Trigonal CuReS2Se2 from first principles

CuReS2Se2 was modelled from SnMoS2Se2 (P3m1; itself made from SnS2 by substitution) by replacing Mo by Re, then replacing Sn by Pd, then replacing Pd by Cu.

Method
rev-vdW-DF2: plane-wave DFT (VASP), gave the structure

Computing times, on virtual CPUs of a shared server
Method | k-points | One run
rev-vdW-DF2 (VASP) | 11×11×3 | 1.7 min on 4 CPUs
One run is the wall time to compute the 6-atom cell from scratch, at fixed geometry with those k-points, plus any analysis of its bands, orbitals and charges, which differs between methods.

A machine-learned potential finds that this structure, once disturbed, distorts and gains at least 241 meV per atom. The density of states is a broadened average over interpolated bands, and can be 20% or more from the value at the Fermi level itself. The formation energy's elemental references include the S8 molecule.

Structure
{"space_group": "P3m1 (No. 156)", "abc_angstrom": [3.315, 3.315, 11.413], "angles": [90, 90, 120], "sites": [["S", "1c", 0.6667, 0.3333, 0.7454], ["S", "1a", 0, 0, 0.9899], ["Se", "1b", 0.3333, 0.6667, 0.2682], ["Se", "1a", 0, 0, 0.4947], ["Re", "1c", 0.6667, 0.3333, 0.117], ["Cu", "1b", 0.3333, 0.6667, 0.6348]]}

Properties
Method | Formation energy (eV/atom) | Volume per atom (Å³) | Density of states at E_F (states/eV per atom)
rev-vdW-DF2 | −0.036 | 18.10 | 0.85

It has no band gap in rev-vdW-DF2, and the states at the Fermi level are mainly Re d, Se p and S p.